Relaxed structures: Mg4PdAg2

One point defect at a time was put into Mg4PdAg2: Mg vacancy (7-fold site); Mg-on-Pd antisite. The perfect cell has 28 atoms. Its lattice was held, and the atoms relaxed.

A neutral Mg vacancy (7-fold site) in Mg4PdAg2 (R-3m), 28-atom cell, relaxed in r2SCAN:
{"group": "R3m", "cell": {"a": 9.143, "c": 22.181}, "sites": [["Ag", "3a", 0, 0, 0.2347], ["Ag", "3a", 0, 0, 0.7536], ["Ag", "9b", 0.0114, 0.5057, 0.7548], ["Ag", "9b", 0.167, 0.334, 0.5806], ["Mg", "3a", 0, 0, 0.3746], ["Mg", "3a", 0, 0, 0.6277], ["Mg", "3a", 0, 0, 0.877], ["Mg", "9b", 0.0013, 0.5007, 0.1233], ["Mg", "9b", 0.1675, 0.335, 0.2098], ["Mg", "9b", 0.1692, 0.3385, 0.9594], ["Mg", "9b", 0.1693, 0.3386, 0.7078], ["Pd", "3a", 0, 0, 0.5022], ["Pd", "9b", 0.0038, 0.5019, 0.5004]]}

A neutral Mg vacancy (7-fold site) in Mg4PdAg2 (R-3m), 28-atom cell, relaxed in PBEsol:
{"group": "R3m", "cell": {"a": 9.105, "c": 21.995}, "sites": [["Ag", "3a", 0, 0, 0.2317], ["Ag", "3a", 0, 0, 0.7546], ["Ag", "9b", 0.0152, 0.5076, 0.756], ["Ag", "9b", 0.1672, 0.3343, 0.5798], ["Mg", "3a", 0, 0, 0.3745], ["Mg", "3a", 0, 0, 0.6283], ["Mg", "3a", 0, 0, 0.8782], ["Mg", "9b", 0.0021, 0.5011, 0.1221], ["Mg", "9b", 0.1678, 0.3356, 0.211], ["Mg", "9b", 0.1696, 0.3392, 0.7073], ["Mg", "9b", 0.17, 0.34, 0.9598], ["Pd", "3a", 0, 0, 0.5023], ["Pd", "9b", 0.0033, 0.5017, 0.5003]]}

A neutral Mg-on-Pd antisite in Mg4PdAg2 (R-3m), 28-atom cell, relaxed in r2SCAN:
{"group": "R-3m", "cell": {"a": 9.143, "c": 22.181}, "sites": [["Ag", "6c", 0, 0, 0.2531], ["Ag", "18h", 0.004, 0.502, 0.7448], ["Mg", "3a", 0, 0, 0], ["Mg", "6c", 0, 0, 0.1316], ["Mg", "6c", 0, 0, 0.3773], ["Mg", "18h", 0.005, 0.5025, 0.1269], ["Mg", "18h", 0.0131, 0.5065, 0.3803], ["Pd", "9e", 0, 0.5, 0]]}

A neutral Mg-on-Pd antisite in Mg4PdAg2 (R-3m), 28-atom cell, relaxed in PBEsol:
{"group": "R-3m", "cell": {"a": 9.105, "c": 21.995}, "sites": [["Ag", "6c", 0, 0, 0.2539], ["Ag", "18h", 0.0034, 0.5017, 0.744], ["Mg", "3a", 0, 0, 0], ["Mg", "6c", 0, 0, 0.132], ["Mg", "6c", 0, 0, 0.3781], ["Mg", "18h", 0.005, 0.5025, 0.1274], ["Mg", "18h", 0.0124, 0.5062, 0.3815], ["Pd", "9e", 0, 0.5, 0]]}
